Magnetic moments of Mn3Fe2SiC (Cmcm)

The starting structure is Materials Project mp-1210942.

VASP relaxed the atoms and the lattice in PBE, with PBE PAW potentials (C, Si, Mn_pv, Fe_pv), a 520 eV cutoff, Gaussian smearing of 0.1 eV and 4×4×4 k-points along the computed cell's own vectors. The spins are collinear and spin–orbit coupling is left out, so no moment has an orbital part. An atom's moment is the part within a sphere round it, so the atoms' moments needn't add up to the cell's. In a test, such moments on V to Ni lay typically 0.2 to 0.4 μB from measured ordered moments.

Computing times, on virtual CPUs of a shared server
Method | k-points | Work | Runs | Total CPU time
PBE (VASP) | 4×4×4 | 1 cell of 28 atoms, relaxed | 5 | 9.2 h
A total includes any relaxation, mostly from another method's geometry, and further runs for band edges, spin states, other properties or references, whose cells and meshes can differ.

The PBE formation energy is against the pure elements, each relaxed by the same method, and has no fitted corrections. In a test on known compounds, such values lay typically 0.05 eV per atom from measured enthalpies, and over 0.18 in one case of ten. It doesn't show whether the crystal is stable against other compounds.

The crystal is orthorhombic, Cmcm (No. 63), with a = 9.962 Å, b = 7.796 Å, c = 7.412 Å. These and the sites are of the conventional cell, and the computed one has 28 atoms.

Element | Site | Position | Spin moment in PBE (μB)
C | 8f | 0, 0.1931, 0.5426 | −0.04
Si | 8g | 0.2516, 0.0717, 1/4 | −0.04
Mn | 4c | 0, 0.1415, 1/4 | 1.98
Mn | 16h | 0.1502, 1/3, 0.0633 | 1.69
Mn | 4c | 0, 0.5311, 1/4 | 2.44
Fe | 8g | 0.3784, 0.3071, 1/4 | −0.38
Fe | 8e | 0.1238, 0, 0 | −0.20

Net spin moment of the 28-atom cell: PBE gives 19.74 μB
Formation energy: PBE gives −0.167 eV/atom
Volume: PBE gives 10.28 Å³ per atom

In PBE the state given has antiparallel spins that don't cancel, and no gap or one of under 0.1 eV. Its spins started with sizes of 4 μB on Mn and 3 μB on Fe. The crystal was relaxed from a start with parallel spins. No other order was tried, so the true one is left open. The relaxation kept the symmetry of the atoms and their starting spins. Any distortions of under 0.02 Å were then averaged out. The crystal started in the space group Cmc21 and ended in Cmcm.